Relaxed structures: NbWS2Te2

One point defect at a time was put into NbWS2Te2: W-on-Nb antisite; Te vacancy (next to 3 Nb). The perfect cell has 24 atoms. Its lattice was held, and the atoms relaxed.

A neutral W-on-Nb antisite in NbWS2Te2 (P3m1), 24-atom cell, relaxed in PBE+D3(BJ) (VASP):
{"group": "P3m1", "cell": {"a": 6.782, "c": 12.882}, "sites": [["Nb", "3d", 0.5073, 0.0145, 0.2234], ["S", "1a", 0, 0, 0.888], ["S", "1c", "2/3", "1/3", 0.104], ["S", "3d", 0.0001, 0.5, 0.8874], ["S", "3d", 0.1659, 0.3317, 0.1132], ["Te", "1a", 0, 0, 0.6269], ["Te", "1c", "2/3", "1/3", 0.383], ["Te", "3d", 0.0006, 0.5003, 0.6274], ["Te", "3d", 0.1651, 0.3303, 0.3735], ["W", "1a", 0, 0, 0.224], ["W", "1c", "2/3", "1/3", 0.7746], ["W", "3d", 0.1664, 0.3328, 0.7749]]}

A neutral Te vacancy (next to 3 Nb) in NbWS2Te2 (P3m1), 24-atom cell, relaxed in PBE+D3(BJ) (VASP):
{"group": "P3m1", "cell": {"a": 6.782, "c": 12.882}, "sites": [["Nb", "1b", "1/3", "2/3", 0.2252], ["Nb", "3d", 0.3583, 0.1791, 0.22], ["S", "1a", 0, 0, 0.1332], ["S", "1b", "1/3", "2/3", 0.8875], ["S", "3d", 0.0012, 0.5006, 0.1035], ["S", "3d", 0.334, 0.167, 0.8879], ["Te", "1b", "1/3", "2/3", 0.6279], ["Te", "3d", 0.3316, 0.1658, 0.6275], ["Te", "3d", 0.5003, 0.0005, 0.3779], ["W", "1a", 0, 0, 0.7758], ["W", "3d", 0.5002, 0.0004, 0.7745]]}
